Computed properties of Ba2Ru2AsPF2 (Imma)

This crystal was derived from BaRuPF (P4/nmm) by replacing 50% of the P by As in an ordered pattern.

Structure relaxed by r2SCAN in the program VASP. Relaxed separately: PBEsol (GPAW) and the machine-learned potential PET-MAD-S 1.6.

Computing times, on virtual CPUs of a shared Intel Xeon server
Method | k-points | One run
r2SCAN (VASP) | 5×5×5 | not given
r2SCAN (GPAW) | 5×5×5 | 60 min on 8 CPUs
PBEsol (GPAW) | 5×5×5 | 7.8 min on 8 CPUs
OFR2 (VASP) | 5×5×5 | not given
PET-MAD-S 1.6 | n/a | under 1 s on 1 CPU
One run is the wall time to compute the 16-atom cell from scratch, at fixed geometry with those k-points, plus any analysis of its bands, orbitals and charges, which differs between methods.

The formation energy's elemental references include orthorhombic P.

Formation energy (eV/atom): r2SCAN gives −2.176, PBEsol gives −1.948, PET-MAD-S 1.6 gives −2.184
Volume per atom (Å³): r2SCAN gives 20.05, PBEsol gives 19.66, PET-MAD-S 1.6 gives 20.11
Bulk modulus (GPa): PET-MAD-S 1.6 gives 70

It has no band gap in r2SCAN.

At 0 K, PET-MAD-S 1.6 finds no imaginary vibration in a supercell of 64 atoms.

The crystal is orthorhombic (Imma). Its primitive cell in extended XYZ format, in Å:
16
Lattice="-4.155 0 -4.155 -4.144 0 4.144 4.1495 9.3152 0.0055" pbc="T T T"
F -0.006 4.658 0.006
F -4.143 4.658 -0.012
F -2.066 4.658 2.066
F -2.084 4.658 -2.071
As 2.075 8.075 0.003
As -4.147 1.24 2.069
P -2.075 8.207 -0.003
P -4.152 1.108 -2.08
Ru -4.121 0 -4.121
Ru -4.183 0 -0.039
Ru -6.193 0 -2.049
Ru -2.111 0 -2.111
Ba -6.224 3.078 -0.008
Ba -2.075 3.046 -0.003
Ba -0.003 6.237 -2.075
Ba 0.003 6.269 2.075

Ba has 4 F at 2.61 to 2.62 Å.